Orthorhombic Rb2PdSSe from first principles

The starting structure is a calculated one from the Open Quantum Materials Database.

How was it computed?
Structure relaxed by r2SCAN in our DFT code. Also run on that structure: the hybrid HSE06 (our DFT code). Relaxed separately: PBEsol (our DFT code) and the machine-learned potential PET-OMat-S.

Computing times, on virtual CPUs of a shared AMD EPYC server
Method | k-points | One run
r2SCAN (our DFT code) | 7×7×7 | 1.7 min on 1 CPU
PBEsol (our DFT code) | 7×7×7 | 44 s on 1 CPU
r2SCAN+D3(BJ)-ATM (our DFT code) | 7×7×7 | 43 s on 1 CPU
TASK (GPAW) | 7×7×7 | not given
r2SCAN0 (VASP) | 4×4×4 | not given
HSE06 (our DFT code) | 4×4×4 | 73 s on 1 CPU
PET-OMat-S | n/a | under 1 s on 1 CPU
One run is the wall time to compute the 5-atom cell from scratch, at fixed geometry with those k-points, plus any analysis of its bands, orbitals and charges, which differs between methods.

The formation energy's elemental references include the S8 molecule.

Where are the atoms?
Orthorhombic, Imm2 (No. 44), with a = 3.725 Å, b = 10.012 Å, c = 7.521 Å
S 2b (0, 1/2, 0.223)
Se 2b (1/2, 0, 0.301)
Rb 4d (0, 0.1918, 0.000)
Pd 2a (0, 0, 0.521)

What is known of its stability?
At 0 K, r2SCAN finds no imaginary vibration at the zone centre.

What does the calculation predict?
Property | r2SCAN | HSE06 | PBEsol | PET-OMat-S
Band gap (eV) | 1.20 | 2.07 | 0.94 | n/a
Formation energy (eV/atom) | −1.059 | n/a | −0.907 | −0.889
Volume per atom (Å³) | 28.05 | n/a | 27.11 | 28.86
Mean static permittivity | 8.7 | n/a | 9.7 | n/a
Bulk modulus (GPa) | n/a | n/a | 32 | 28
Harmonic-mean electron mass (m_e) | 0.727 | n/a | 0.662 | n/a
Long-wavelength refractive index | 2.32 | n/a | 2.47 | n/a
Shear modulus (GPa) | n/a | n/a | 16 | 14
Debye temperature from elasticity (K) | n/a | n/a | 200 | 191
Highest TO phonon at Γ (cm⁻¹) | 305 | n/a | 311 | 293

In r2SCAN the gap is indirect; the valence edge is mainly Pd d, Se p and S p. r2SCAN0 typically makes a semiconductor's gap 0.7 eV too wide. The hybrid r2SCAN0 in the program VASP disagrees on the band gap, giving 2.95 eV.